Computed properties of K2NiBr5 (I4mm)

K2NiBr5 was modelled from Cs2NiBr5 (I4mm) by replacing Cs by K.

PBEsol: plane-wave DFT (our DFT code), gave the structure
HSE06: hybrid DFT (our DFT code), relaxed for itself
SevenNet-l3i5: machine-learned potential, relaxed for itself

Computing times, on virtual CPUs of a shared AMD EPYC server
Method | k-points | One run
PBEsol (our DFT code) | 5×5×5 | 64 s on 1 CPU
r2SCAN (our DFT code) | 5×5×5 | 63 s on 1 CPU
MS1 (VASP) | 5×5×5 | not given
PBE0 (VASP) | 3×3×3 | not given
HSE06 (our DFT code) | 3×3×3 | 85 s on 2 CPUs
HSE06 (VASP) | 3×3×3 | not given
SevenNet-l3i5 | n/a | under 1 s on 1 CPU
PBEsol+DMFT (w2dynamics) | 6×6×6 | not given
One run is the wall time to compute the 8-atom cell from scratch, at fixed geometry with those k-points, plus any analysis of its bands, orbitals and charges, which differs between methods. Semilocal runs correct the energies, forces and stresses of HSE06 (our DFT code) and HSE06 (VASP) for a coarse k-mesh, and a single run's time leaves them out. DMFT's k-points and times are for primitive cells, which can have fewer atoms, and one run covers its bands and all the iterations of its loop.

The formation energy's elemental references include the Br2 molecule. The HSE06 k-mesh is coarse, which can put its gap about 0.05 eV off. Bulk K2NiBr5 was computed with parallel spins. At its relaxed geometry under PBEsol, the lower of two antiparallel starts ends within 15 meV per magnetic atom, so the true order is left open. A review of the runs doubts the band gap from PBE0 (VASP), as the step to a band edge, which was taken from another method's bands, may not hold here.

The crystal is tetragonal (I4mm). Its primitive cell in extended XYZ format, in Å:
8
Lattice="-3.7046 3.7046 4.4611 3.7046 -3.7046 4.4611 3.7046 3.7046 -4.4611" pbc="T T T"
Ni 0 0 6.941
Br 0 0 0.417
Br -1.648 1.648 6.628
Br 1.648 1.648 6.628
Br 1.648 -1.648 6.628
Br 2.057 2.057 2.167
K 3.705 0 4.421
K 0 3.705 4.421

Ni has 5 Br at 2.35 to 2.40 Å.

At 0 K, PBEsol finds no imaginary vibration at the zone centre.

Band gap (eV): PBEsol gives 0.21, HSE06 gives 0.93
Formation energy (eV/atom): PBEsol gives −1.151, HSE06 gives −1.259, SevenNet-l3i5 gives −1.069
Spin moment per atom (μB): PBEsol gives 0.12, HSE06 gives 0.12
Volume per atom (Å³): PBEsol gives 30.61, HSE06 gives 33.54, SevenNet-l3i5 gives 33.23
Bulk modulus (GPa): PBEsol gives 15, SevenNet-l3i5 gives 12
Harmonic-mean electron mass (m_e): HSE06 gives 1.454

The PBEsol gap is so narrow that the bands may be crossed or inverted. PBE0 typically makes a semiconductor's gap 0.5 eV too wide. The hybrid PBE0 in the program VASP disagrees on the band gap, giving 1.50 eV. Dynamical mean-field theory (PBEsol+DMFT in w2dynamics; U = 8.9 eV and J = 0.93 eV on Ni d; a static U of 3 eV on Br p) describes the paramagnet at 600 K. Such results depend on U and J, and a gap is typically 0.6 eV off. The paramagnet is an insulator, whose states are 33% Ni d just below the gap and 30% just above. It has a gap of about 0.3 eV and unscreened d moments of up to 1.0 μB.